Relaxed structures: PtInAl

The amount of Ag in strained PtInAl was varied, by putting it in place of one Pt atom in cells of 24 and 12 atoms. In each cell the atoms and the lattice normal to the strained plane relaxed.

Ag substituting for Pt in PtInAl (I-4m2), under +3.6% of biaxial strain in the (001) plane, 12.5% Ag, relaxed in PBEsol (VASP):
{"group": "I-4m2", "cell": {"a": 9.02, "c": 11.898}, "sites": [["Ag", "2a", 0, 0, 0], ["Al", "8i", 0, 0.2496, 0.3745], ["Al", "8i", 0, 0.2654, 0.8695], ["In", "8i", 0, 0.2472, 0.6236], ["In", "8i", 0, 0.2522, 0.1255], ["Pt", "2b", 0, 0, 0.5], ["Pt", "4f", 0, 0.5, 0.5004], ["Pt", "8h", 0.2493, 0.2507, 0.75]]}

Ag substituting for Pt in PtInAl (I-4m2), under +3.6% of biaxial strain in the (001) plane, 25% Ag, relaxed in PBEsol (VASP):
{"group": "I-42m", "cell": {"a": 6.378, "c": 11.934}, "sites": [["Ag", "2a", 0, 0, 0], ["Al", "8i", 0.2347, 0.2347, 0.6313], ["In", "8i", 0.2497, 0.2497, 0.8762], ["Pt", "2b", 0, 0, 0.5], ["Pt", "4d", 0, 0.5, 0.25]]}
